Relaxed structures: Bi5Sb3Se12

Shear strain was applied to Bi5Sb3Se12 between [100] and [010]. The strain is the decrease of the right angle between them, in hundredths of a radian. Indices refer to the conventional cell of the ordered crystal (Pm). Only the atoms relaxed in the strained cells.

Bi5Sb3Se12 (Pm), relaxed in PBE+D3(BJ) (VASP):
{"group": "Pm", "cell": {"a": 11.411, "b": 4.071, "c": 11.646, "beta": 90.13}, "sites": [["Bi", "1a", 0.6744, 0, 0.9949], ["Bi", "1b", 0.1676, 0.5, 0.5056], ["Bi", "1b", 0.3335, 0.5, 0.0038], ["Bi", "1b", 0.5387, 0.5, 0.343], ["Bi", "1b", 0.9596, 0.5, 0.8391], ["Sb", "1a", 0.0428, 0, 0.1561], ["Sb", "1a", 0.4618, 0, 0.6556], ["Sb", "1a", 0.8268, 0, 0.4879], ["Se", "1a", 0.05, 0, 0.6264], ["Se", "1a", 0.1342, 0, 0.947], ["Se", "1a", 0.3663, 0, 0.4471], ["Se", "1a", 0.4458, 0, 0.1307], ["Se", "1a", 0.7028, 0, 0.2828], ["Se", "1a", 0.7967, 0, 0.7798], ["Se", "1b", 0.197, 0.5, 0.2184], ["Se", "1b", 0.3042, 0.5, 0.7163], ["Se", "1b", 0.5561, 0.5, 0.8723], ["Se", "1b", 0.6324, 0.5, 0.5604], ["Se", "1b", 0.8708, 0.5, 0.059], ["Se", "1b", 0.9386, 0.5, 0.3739]]}

Bi5Sb3Se12 (Pm), +1.8% shear strain between [100] and [010], relaxed in r2SCAN+D3(BJ) (VASP):
20
Lattice="-0.0295 -0.0002 11.9709 -0.037 -4.0709 0 11.5337 0.1027 -0.0032" pbc="T T T"
Bi 3.847 -0.989 0.181
Se 10.041 -0.908 0.66
Se 5.137 -3.044 1.559
Sb 0.477 -3.038 1.783
Se 2.219 -1.018 2.553
Se 8.02 -3.012 3.431
Bi 6.179 -0.968 4.177
Se 10.826 -0.966 4.483
Se 4.192 -3.001 5.376
Sb 9.494 -2.979 5.697
Bi 1.907 -0.995 6.199
Se 7.24 -0.981 6.663
Se 0.515 -3.013 7.494
Sb 5.281 -3.01 7.761
Se 3.525 -0.966 8.513
Se 9.18 -2.942 9.394
Bi 11.032 -0.919 10.117
Se 6.349 -0.915 10.477
Se 1.496 -3.053 11.362
Bi 7.717 -2.968 11.796

Bi5Sb3Se12 (Pm), +1.8% shear strain between [100] and [010], relaxed in PBE+D3(BJ) (VASP):
20
Lattice="-0.0261 -0.0002 11.6462 -0.0366 -4.0708 0 11.4108 0.1027 -0.0002" pbc="T T T"
Bi 3.797 -0.99 0.044
Se 9.926 -0.91 0.687
Se 5.056 -3.043 1.523
Sb 0.457 -3.044 1.818
Se 2.233 -1.021 2.543
Se 7.985 -3.015 3.294
Bi 6.129 -0.972 3.994
Se 10.691 -0.966 4.353
Se 4.14 -3.005 5.206
Sb 9.394 -2.978 5.682
Bi 1.888 -0.996 5.888
Se 7.194 -0.976 6.526
Se 0.527 -3.016 7.296
Sb 5.224 -3.006 7.634
Se 3.443 -0.962 8.341
Se 9.044 -2.938 9.082
Bi 10.92 -0.913 9.772
Se 6.313 -0.915 10.159
Se 1.479 -3.051 11.028
Bi 7.642 -2.967 11.587

Bi5Sb3Se12 (Pm), +3.6% shear strain between [100] and [010], relaxed in r2SCAN+D3(BJ) (VASP):
20
Lattice="-0.0295 -0.0005 11.9709 -0.0741 -4.0709 0 11.5337 0.2054 -0.0032" pbc="T T T"
Bi 3.838 -0.966 0.183
Se 10.03 -0.803 0.662
Se 5.109 -3.04 1.563
Sb 0.447 -3.031 1.784
Se 2.208 -1.024 2.552
Se 7.993 -2.965 3.43
Bi 6.17 -0.912 4.177
Se 10.82 -0.912 4.479
Se 4.167 -2.942 5.375
Sb 9.467 -2.901 5.694
Bi 1.895 -0.967 6.201
Se 7.234 -0.939 6.662
Se 0.489 -2.967 7.5
Sb 5.255 -2.959 7.76
Se 3.518 -0.907 8.51
Se 9.152 -2.836 9.395
Bi 11.021 -0.825 10.119
Se 6.337 -0.816 10.473
Se 1.467 -3.059 11.362
Bi 7.686 -2.887 11.794

Bi5Sb3Se12 (Pm), +3.6% shear strain between [100] and [010], relaxed in PBE+D3(BJ) (VASP):
20
Lattice="-0.0261 -0.0005 11.6462 -0.0733 -4.0708 0 11.4108 0.2054 -0.0002" pbc="T T T"
Bi 3.79 -0.964 0.044
Se 9.915 -0.801 0.688
Se 5.03 -3.033 1.526
Sb 0.432 -3.032 1.818
Se 2.225 -1.023 2.543
Se 7.957 -2.978 3.296
Bi 6.118 -0.928 3.995
Se 10.683 -0.917 4.349
Se 4.111 -2.957 5.204
Sb 9.367 -2.904 5.68
Bi 1.875 -0.974 5.889
Se 7.185 -0.937 6.526
Se 0.499 -2.978 7.302
Sb 5.195 -2.959 7.633
Se 3.434 -0.908 8.34
Se 9.016 -2.822 9.084
Bi 10.911 -0.807 9.774
Se 6.303 -0.809 10.155
Se 1.454 -3.048 11.027
Bi 7.613 -2.879 11.586

Bi5Sb3Se12 (Pm), +5.4% shear strain between [100] and [010], relaxed in r2SCAN+D3(BJ) (VASP):
20
Lattice="-0.0295 -0.0007 11.9709 -0.1111 -4.0709 0 11.5337 0.3081 -0.0032" pbc="T T T"
Bi 3.837 -0.931 0.185
Se 10.019 -0.684 0.663
Se 5.085 -3.024 1.571
Sb 0.426 -3.003 1.783
Se 2.202 -1.014 2.553
Se 7.963 -2.934 3.432
Bi 6.157 -0.873 4.178
Se 10.812 -0.873 4.472
Se 4.135 -2.899 5.371
Sb 9.436 -2.839 5.69
Bi 1.875 -0.951 6.203
Se 7.227 -0.912 6.661
Se 0.46 -2.933 7.511
Sb 5.222 -2.931 7.757
Se 3.508 -0.865 8.509
Se 9.126 -2.714 9.397
Bi 11.014 -0.716 10.122
Se 6.326 -0.7 10.468
Se 1.445 -3.05 11.36
Bi 7.658 -2.79 11.792

Bi5Sb3Se12 (Pm), +5.4% shear strain between [100] and [010], relaxed in PBE+D3(BJ) (VASP):
20
Lattice="-0.0261 -0.0007 11.6462 -0.1099 -4.0708 0 11.4108 0.3081 -0.0002" pbc="T T T"
Bi 3.788 -0.93 0.044
Se 9.908 -0.686 0.689
Se 5.006 -3.017 1.532
Sb 0.41 -3.015 1.816
Se 2.218 -1.02 2.542
Se 7.927 -2.947 3.3
Bi 6.103 -0.889 3.994
Se 10.674 -0.876 4.343
Se 4.08 -2.915 5.2
Sb 9.336 -2.838 5.679
Bi 1.855 -0.959 5.888
Se 7.177 -0.902 6.525
Se 0.469 -2.946 7.309
Sb 5.162 -2.921 7.63
Se 3.424 -0.86 8.338
Se 8.992 -2.7 9.09
Bi 10.906 -0.692 9.776
Se 6.294 -0.696 10.153
Se 1.433 -3.038 11.024
Bi 7.587 -2.785 11.587
